Cs2Tl3I4Br (C2/m)

Cs2Tl3I4Br was modelled from Cs2Tl3I5 (C2/m) by replacing 20% of the I by Br in an ordered pattern.

Method
The geometry is from HSE06 (VASP, 450 eV cutoff) under symmetry constraints. Values from r2SCAN (VASP) and the machine-learned potential PET-MAD-S 1.6+D3(BJ) follow a separate relaxation.

Computing times, on virtual CPUs of a shared Intel Xeon server
Method | k-points | One run
HSE06 (VASP) | 3×3×3 | 9.9 min on 16 CPUs
r2SCAN (VASP) | 5×5×5 | 4.6 min on 8 CPUs
PET-MAD-S 1.6+D3(BJ) | n/a | under 1 s on 1 CPU
One run is the wall time to compute the 10-atom cell from scratch, at fixed geometry with those k-points, plus any analysis of its bands, orbitals and charges, which differs between methods. Semilocal runs correct the energies, forces and stresses of HSE06 (VASP) for a coarse k-mesh, and a single run's time leaves them out.

Spin-orbit coupling is left out of the properties listed below, though the crystal holds I and Tl. The formation energy's elemental references include the Br2 molecule and the I2 molecule. The HSE06 k-mesh is coarse, which can put its gap about 0.1 eV off.

Properties
Band gap (eV): HSE06 gives 3.54, r2SCAN gives 3.00
Formation energy (eV/atom): HSE06 gives −1.207, r2SCAN gives −1.305, PET-MAD-S 1.6+D3(BJ) gives −1.368
Volume per atom (Å³): HSE06 gives 49.67, r2SCAN gives 48.37, PET-MAD-S 1.6+D3(BJ) gives 46.21
Bulk modulus (GPa): PET-MAD-S 1.6+D3(BJ) gives 13
Harmonic-mean electron mass (m_e): r2SCAN gives 1.083
Harmonic-mean hole mass (m_e): r2SCAN gives 0.89

In HSE06 the gap is indirect.

Stability
At 0 K, PET-MAD-S 1.6+D3(BJ) finds no imaginary vibration in a supercell of 20 atoms.

Structure
data_Cs2Tl3I4Br
_symmetry_space_group_name_H-M 'C2/m'
_symmetry_Int_Tables_number 12
_cell_length_a 18.378
_cell_length_b 5.083
_cell_length_c 13.136
_cell_angle_alpha 90
_cell_angle_beta 125.94
_cell_angle_gamma 90
loop_
_atom_site_label
_atom_site_fract_x
_atom_site_fract_y
_atom_site_fract_z
Br1 0 0.5 0.5
I1 0.2018 0 0.307
I2 0.4038 0 0.0811
Cs1 0.1606 0 0.7524
Tl1 0 0 0
Tl2 0.6097 0 0.3733